Relaxed structures: AlBN2

A uniaxial stress strained AlBN2 along [0001]. Positive strain is tensile. Indices refer to the conventional cell of the ordered crystal (R3m). On the cubic axes of the simpler crystal in which B and Al aren't told apart, [0001] is of the type <111>. The atoms and the rest of the lattice relaxed, so that the only stress is the imposed one.

AlBN2 (R3m), -0.8% uniaxial strain along [0001], relaxed in r2SCAN (VASP):
{"group": "R3m", "cell": {"a": 2.856, "c": 13.857}, "sites": [["Al", "3a", 0, 0, 0.0012], ["B", "3a", 0, 0, 0.4955], ["N", "3a", 0, 0, 0.3863], ["N", "3a", 0, 0, 0.867]]}

AlBN2 (R3m), -0.8% uniaxial strain along [0001], relaxed in PBEsol (Quantum ESPRESSO):
{"group": "R3m", "cell": {"a": 2.85, "c": 13.898}, "sites": [["Al", "3a", 0, 0, 0.9991], ["B", "3a", 0, 0, 0.5043], ["N", "3a", 0, 0, 0.1335], ["N", "3a", 0, 0, 0.6131]]}

AlBN2 (R3m), -0.8% uniaxial strain along [0001], relaxed in LDA (SIESTA):
{"group": "R3m", "cell": {"a": 2.827, "c": 13.798}, "sites": [["Al", "3a", 0, 0, 0.9991], ["B", "3a", 0, 0, 0.5039], ["N", "3a", 0, 0, 0.1335], ["N", "3a", 0, 0, 0.6136]]}

AlBN2 (R3m), +0.8% uniaxial strain along [0001], relaxed in r2SCAN (VASP):
{"group": "R3m", "cell": {"a": 2.849, "c": 14.08}, "sites": [["Al", "3a", 0, 0, 0.0009], ["B", "3a", 0, 0, 0.4952], ["N", "3a", 0, 0, 0.3868], ["N", "3a", 0, 0, 0.8671]]}

AlBN2 (R3m), +0.8% uniaxial strain along [0001], relaxed in PBEsol (Quantum ESPRESSO):
{"group": "R3m", "cell": {"a": 2.842, "c": 14.122}, "sites": [["Al", "3a", 0, 0, 0.9994], ["B", "3a", 0, 0, 0.5045], ["N", "3a", 0, 0, 0.1334], ["N", "3a", 0, 0, 0.6126]]}

AlBN2 (R3m), +0.8% uniaxial strain along [0001], relaxed in LDA (SIESTA):
{"group": "R3m", "cell": {"a": 2.821, "c": 14.021}, "sites": [["Al", "3a", 0, 0, 0.9994], ["B", "3a", 0, 0, 0.5042], ["N", "3a", 0, 0, 0.1334], ["N", "3a", 0, 0, 0.613]]}

AlBN2 (R3m), +1.6% uniaxial strain along [0001], relaxed in r2SCAN (VASP):
{"group": "R3m", "cell": {"a": 2.846, "c": 14.192}, "sites": [["Al", "3a", 0, 0, 0.9992], ["B", "3a", 0, 0, 0.5049], ["N", "3a", 0, 0, 0.1329], ["N", "3a", 0, 0, 0.613]]}

AlBN2 (R3m), +1.6% uniaxial strain along [0001], relaxed in PBEsol (Quantum ESPRESSO):
{"group": "R3m", "cell": {"a": 2.839, "c": 14.234}, "sites": [["Al", "3a", 0, 0, 0.9995], ["B", "3a", 0, 0, 0.5047], ["N", "3a", 0, 0, 0.1334], ["N", "3a", 0, 0, 0.6123]]}

AlBN2 (R3m), +1.6% uniaxial strain along [0001], relaxed in LDA (SIESTA):
{"group": "R3m", "cell": {"a": 2.817, "c": 14.132}, "sites": [["Al", "3a", 0, 0, 0.0005], ["B", "3a", 0, 0, 0.4957], ["N", "3a", 0, 0, 0.3872], ["N", "3a", 0, 0, 0.8666]]}

AlBN2 (R3m), +1.6% uniaxial strain along [0001], other dimensions held, relaxed in r2SCAN (VASP):
{"group": "R3m", "cell": {"a": 2.853, "c": 14.192}, "sites": [["Al", "3a", 0, 0, 0.0009], ["B", "3a", 0, 0, 0.4951], ["N", "3a", 0, 0, 0.3869], ["N", "3a", 0, 0, 0.8671]]}

AlBN2 (R3m), +1.6% uniaxial strain along [0001], other dimensions held, relaxed in PBEsol (Quantum ESPRESSO):
{"group": "R3m", "cell": {"a": 2.846, "c": 14.234}, "sites": [["Al", "3a", 0, 0, 0.0005], ["B", "3a", 0, 0, 0.4953], ["N", "3a", 0, 0, 0.3876], ["N", "3a", 0, 0, 0.8666]]}

AlBN2 (R3m), +1.6% uniaxial strain along [0001], other dimensions held, relaxed in LDA (SIESTA):
{"group": "R3m", "cell": {"a": 2.824, "c": 14.132}, "sites": [["Al", "3a", 0, 0, 0.9994], ["B", "3a", 0, 0, 0.5043], ["N", "3a", 0, 0, 0.1333], ["N", "3a", 0, 0, 0.6129]]}
